Relaxed structures: Pb4Sn2Se3Te3

One point defect at a time was put into Pb4Sn2Se3Te3: Pb vacancy (site 4 of 4); Cu interstitial. The perfect cell has 24 atoms. Its lattice was held, and the atoms relaxed.

Pb4Sn2Se3Te3 (P1), relaxed in r2SCAN:
24
Lattice="-2.6381 4.4568 7.3706 2.6381 4.4568 -7.3706 -9.0516 -2.2284 -7.3063" pbc="T T T"
Sn -2.637 4.452 -9.202
Pb -6.56 2.228 -9.084
Se -8.944 2.232 -7.427
Te -5.003 4.461 -7.387
Pb -7.709 -0.008 -5.4
Pb -7.709 4.449 -5.4
Sn -0.21 4.456 -5.41
Pb -3.882 2.225 -5.208
Pb -3.882 6.682 -5.208
Se -6.481 2.232 -3.77
Se -6.481 6.689 -3.77
Se -2.396 4.461 -3.73
Sn -5.275 4.452 -1.831
Pb -9.199 2.228 -1.714
Pb -1.212 2.224 -1.669
Pb -1.212 6.68 -1.669
Se -11.582 2.232 -0.056
Te -3.974 2.231 -0.125
Te -3.974 6.687 -0.125
Te -7.641 4.461 -0.017
Sn -2.849 4.456 1.961
Te -1.343 2.233 3.518
Te -1.343 6.689 3.518
Se -5.034 4.461 3.64

A neutral Pb vacancy (site 4 of 4) in Pb4Sn2Se3Te3 (P1), 24-atom cell, relaxed in r2SCAN:
23
Lattice="-2.6381 4.4568 7.3706 2.6381 4.4568 -7.3706 -9.0516 -2.2284 -7.3063" pbc="T T T"
Sn -2.646 4.396 -9.183
Pb -6.518 2.205 -9.053
Te -1.422 2.239 -7.447
Te -5.042 4.455 -7.391
Se -8.873 2.13 -7.335
Sn 0.315 4.502 -5.777
Pb -7.819 0.029 -5.702
Pb -7.666 4.367 -5.4
Pb -3.895 6.646 -5.249
Te 1.219 2.268 -3.912
Se -6.345 6.448 -3.551
Se -6.435 2.518 -3.461
Se -2.811 4.493 -3.41
Sn -5.137 4.5 -1.953
Pb -1.353 2.236 -1.863
Pb -1.465 6.613 -1.879
Pb -8.795 2.313 -1.796
Te -4.034 2.236 -0.13
Te -7.594 4.5 0.024
Se -0.063 0.121 0.069
Sn -2.928 4.431 2.018
Te -1.357 2.212 3.493
Se -5.045 4.362 3.751

A neutral Pb vacancy (site 4 of 4) in Pb4Sn2Se3Te3 (P1), 24-atom cell, relaxed in PBEsol:
23
Lattice="-2.5699 4.398 7.1542 2.5699 4.398 -7.1542 -8.9522 -2.199 -7.1399" pbc="T T T"
Pb -6.459 2.185 -8.866
Se -8.856 2.155 -7.112
Te -1.496 2.217 -7.125
Te -4.951 4.342 -7.149
Se 2.53 4.437 -7.061
Sn 0.195 4.393 -5.59
Pb -7.623 0.067 -5.424
Pb -7.633 4.37 -5.424
Pb -3.843 6.593 -5.155
Se -6.389 2.233 -3.506
Se -6.345 6.512 -3.52
Se -2.588 4.439 -3.434
Sn -5.188 -0.008 -1.958
Sn -5.016 4.411 -2.004
Pb -8.709 2.216 -1.768
Pb -1.308 2.265 -1.796
Pb -1.429 6.576 -1.772
Te -3.936 2.168 -0.058
Te -7.512 4.443 0.028
Sn -2.879 4.412 1.876
Te -1.361 6.594 3.433
Te -1.376 2.174 3.455
Se -5.045 4.365 3.648

A neutral Pb vacancy (site 4 of 4) in Pb4Sn2Se3Te3 (P1), 24-atom cell, relaxed in r2SCAN+rVV10:
23
Lattice="-2.6171 4.431 7.2011 2.6171 4.431 -7.2011 -9.0588 -2.2155 -7.1666" pbc="T T T"
Sn -2.658 4.347 -9.053
Pb -6.543 2.194 -8.896
Se -8.9 2.15 -7.155
Te -1.454 2.242 -7.217
Te -5.035 4.405 -7.215
Sn 0.263 4.473 -5.639
Pb -7.764 0.036 -5.519
Pb -7.694 4.332 -5.371
Pb -3.906 6.613 -5.178
Te 1.221 2.246 -3.796
Se -6.445 2.42 -3.46
Se -6.366 6.475 -3.479
Se -2.748 4.462 -3.404
Sn -5.098 4.449 -1.948
Pb -1.344 2.218 -1.837
Pb -8.797 2.288 -1.777
Pb -1.456 6.582 -1.82
Te -4.008 2.21 -0.094
Te -7.613 4.496 0.039
Se -0.056 0.108 0.076
Sn -2.935 4.416 1.928
Te -1.377 2.219 3.451
Se -5.065 4.376 3.657

A neutral Cu interstitial in Pb4Sn2Se3Te3 (P1), 24-atom cell, relaxed in r2SCAN:
25
Lattice="-2.6381 4.4568 7.3706 2.6381 4.4568 -7.3706 -9.0516 -2.2284 -7.3063" pbc="T T T"
Pb -6.295 2.142 -9.183
Te -5.058 4.399 -7.433
Se -8.991 6.591 -7.434
Pb -7.688 -0.147 -5.493
Sn -0.177 4.346 -5.518
Pb -7.669 4.399 -5.501
Pb -3.942 2.219 -5.23
Pb -3.851 6.518 -5.216
Te 1.313 6.561 -3.853
Se -6.551 2.114 -3.761
Se -2.378 4.375 -3.75
Se -6.557 6.611 -3.73
Sn -5.287 -0.054 -2.042
Sn -5.252 4.32 -1.938
Pb -1.221 2.082 -1.78
Pb -1.255 6.623 -1.776
Pb -9.183 2.148 -1.749
Te -4.036 6.588 -0.158
Te -4.013 2.144 -0.145
Se 0.028 4.369 -0.11
Te -7.624 4.369 -0.029
Cu -4.557 4.367 1.25
Sn -2.034 4.384 1.749
Te -1.329 6.655 3.52
Se -5.231 4.384 3.605

A neutral Cu interstitial in Pb4Sn2Se3Te3 (P1), 24-atom cell, relaxed in PBEsol:
25
Lattice="-2.5699 4.398 7.1542 2.5699 4.398 -7.1542 -8.9522 -2.199 -7.1399" pbc="T T T"
Pb -6.307 2.083 -8.938
Se -8.901 2.105 -7.21
Te -4.972 4.324 -7.235
Se -8.947 6.509 -7.146
Pb -7.597 -0.11 -5.426
Pb -7.614 4.324 -5.444
Sn -0.042 4.31 -5.438
Pb -3.874 2.251 -5.083
Pb -3.834 6.366 -5.084
Te 1.312 6.488 -3.68
Se -6.5 2.101 -3.611
Se -2.322 4.316 -3.56
Se -6.465 6.51 -3.615
Sn -5.159 -0.072 -2.083
Sn -5.103 4.293 -2.054
Pb -1.215 2.076 -1.763
Pb -1.221 6.536 -1.755
Pb -9 2.14 -1.748
Te -3.94 2.096 -0.129
Te -3.952 6.527 -0.126
Te -7.427 4.311 0.013
Cu -4.845 4.314 1.047
Sn -2.221 4.303 1.655
Te -1.293 6.537 3.436
Se -5.066 4.315 3.518

A neutral Cu interstitial in Pb4Sn2Se3Te3 (P1), 24-atom cell, relaxed in r2SCAN+rVV10:
25
Lattice="-2.6171 4.431 7.2011 2.6171 4.431 -7.2011 -9.0588 -2.2155 -7.1666" pbc="T T T"
Pb -6.326 2.113 -8.984
Se -9.013 2.126 -7.253
Te -5.05 4.371 -7.254
Se -9.01 6.556 -7.241
Sn -0.143 4.325 -5.45
Pb -7.706 -0.139 -5.442
Pb -7.704 4.373 -5.444
Pb -3.937 2.229 -5.118
Pb -3.864 6.455 -5.102
Se -6.575 2.112 -3.66
Te 1.318 6.526 -3.733
Se -2.339 4.347 -3.639
Se -6.565 6.566 -3.649
Sn -5.282 -0.06 -2.045
Sn -5.25 4.296 -1.998
Pb -1.239 2.079 -1.769
Pb -1.261 6.59 -1.767
Pb -9.155 2.146 -1.743
Te -4.032 6.561 -0.151
Te -4.011 2.125 -0.145
Te -7.562 4.34 -0.003
Cu -4.632 4.346 1.19
Sn -2.087 4.348 1.693
Te -1.316 6.609 3.454
Se -5.19 4.355 3.571
